Relaxed structures: La2CuO4

In La2CuO4, one Cu atom in 5 was replaced by P, Ti or Nb. All runs used one cell of 35 atoms, in which the atoms and the lattice relaxed.

P substituting for Cu in La2CuO4 (I4/mmm), 1 in 5, relaxed in r2SCAN:
35
Lattice="1.9944 -6.0658 -6.4403 -6.1239 -2.0689 -6.4403 -1.9944 6.0658 -6.4403" pbc="T T T"
O -5.688 -1.577 -18.069
O -3.993 -2.011 -15.982
O -6.047 0.081 -15.957
La -6.042 -2.011 -14.803
Cu -3.839 -4.073 -12.887
O -4.045 -1.727 -12.887
O -6.408 -0.234 -12.887
P -0.156 -0.106 -12.887
Cu -4.361 0.105 -12.887
O -1.692 0.123 -12.887
O -4.248 2.019 -12.887
La -6.042 -2.011 -10.971
La -2.031 -2.011 -10.954
La -6.086 2.072 -10.907
La -1.923 2.097 -10.909
La -1.977 -6.015 -10.833
O -3.993 -2.011 -9.791
O -6.047 0.081 -9.817
O 0.021 -1.978 -9.657
O -1.978 0.043 -9.67
O -3.991 2.078 -9.701
O -1.996 -3.988 -9.633
La -3.972 0.051 -8.5
La -4.091 -3.994 -8.426
La 0.071 -3.969 -8.425
La -4.025 4.055 -8.38
O -5.688 -1.577 -7.705
O 0.516 -2.407 -6.447
Cu -2.151 -2.196 -6.447
O -2.366 -0.393 -6.447
Cu -2.123 1.744 -6.447
O -3.977 2.135 -6.447
O -1.891 4.425 -6.447
O 0.021 -1.978 -3.236
O -1.978 0.043 -3.223

P substituting for Cu in La2CuO4 (I4/mmm), 1 in 5, relaxed in PBEsol:
35
Lattice="1.9752 -6.0096 -6.3943 -6.0793 -2.0544 -6.3943 -1.9752 6.0096 -6.3943" pbc="T T T"
O -5.645 -1.559 -17.922
O -3.962 -1.99 -15.869
O -5.999 0.081 -15.843
La -5.993 -1.994 -14.699
Cu -3.824 -4.005 -12.795
O -1.973 -3.861 -12.795
O -4.011 -1.732 -12.795
O -6.367 -0.295 -12.795
P -0.15 -0.111 -12.795
Cu -4.336 0.097 -12.795
O -1.695 0.103 -12.795
O -4.193 1.991 -12.795
La -5.993 -1.994 -10.89
La -2.008 -1.99 -10.879
La -1.97 -5.956 -10.753
La -6.034 2.06 -10.829
La -1.904 2.077 -10.832
O -3.962 -1.99 -9.721
O -5.999 0.081 -9.747
O -1.981 -3.945 -9.558
O 0.025 -1.958 -9.592
O -1.957 0.044 -9.599
O -3.956 2.064 -9.637
La -4.059 -3.95 -8.367
La 0.071 -3.933 -8.363
La -3.945 0.054 -8.442
La -3.984 4.02 -8.317
O -5.645 -1.559 -7.667
O 0.496 -2.39 -6.401
Cu -2.131 -2.18 -6.401
O -2.423 -0.397 -6.401
Cu -2.119 1.702 -6.401
O -1.844 4.359 -6.401
O 0.025 -1.958 -3.209
O -1.957 0.044 -3.202

Ti substituting for Cu in La2CuO4 (I4/mmm), 1 in 5, spin-polarized, relaxed in r2SCAN:
{"group": "I4/m", "cell": {"a": 8.99, "c": 12.583}, "sites": [["Cu", "8h", 0.1002, 0.7001, 0.5], ["La", "4e", 0, 0, 0.3513], ["La", "16i", 0.1033, 0.6954, 0.1489], ["O", "4c", 0, 0.5, 0], ["O", "4d", 0, 0.5, 0.25], ["O", "8h", 0.0968, 0.2009, 0.5], ["O", "8h", 0.0979, 0.1931, 0], ["O", "16i", 0.0993, 0.2009, 0.2481], ["Ti", "2a", 0, 0, 0]]}

Ti substituting for Cu in La2CuO4 (I4/mmm), 1 in 5, spin-polarized, relaxed in PBEsol (doubtful):
{"group": "I4/m", "cell": {"a": 8.939, "c": 12.399}, "sites": [["Cu", "8h", 0.1001, 0.6997, 0.5], ["La", "4e", 0, 0, 0.3514], ["La", "16i", 0.1046, 0.6938, 0.1483], ["O", "4c", 0, 0.5, 0], ["O", "4d", 0, 0.5, 0.25], ["O", "8h", 0.096, 0.1908, 0], ["O", "8h", 0.0995, 0.1988, 0.5], ["O", "16i", 0.0987, 0.2008, 0.2463], ["Ti", "2a", 0, 0, 0]]}

Nb substituting for Cu in La2CuO4 (I4/mmm), 1 in 5, relaxed in r2SCAN:
{"group": "I4/m", "cell": {"a": 9.048, "c": 12.58}, "sites": [["Cu", "8h", 0.0955, 0.7007, 0.5], ["La", "4e", 0, 0, 0.351], ["La", "16i", 0.105, 0.6936, 0.1498], ["Nb", "2a", 0, 0, 0], ["O", "4c", 0, 0.5, 0], ["O", "4d", 0, 0.5, 0.25], ["O", "8h", 0.0967, 0.1926, 0], ["O", "8h", 0.1032, 0.197, 0.5], ["O", "16i", 0.0989, 0.202, 0.2479]]}

Nb substituting for Cu in La2CuO4 (I4/mmm), 1 in 5, relaxed in PBEsol:
{"group": "I4/m", "cell": {"a": 8.977, "c": 12.442}, "sites": [["Cu", "8h", 0.0965, 0.7005, 0.5], ["La", "4e", 0, 0, 0.351], ["La", "16i", 0.1052, 0.6931, 0.1494], ["Nb", "2a", 0, 0, 0], ["O", "4c", 0, 0.5, 0], ["O", "4d", 0, 0.5, 0.25], ["O", "8h", 0.0972, 0.193, 0], ["O", "8h", 0.1024, 0.1969, 0.5], ["O", "16i", 0.0988, 0.2019, 0.2472]]}
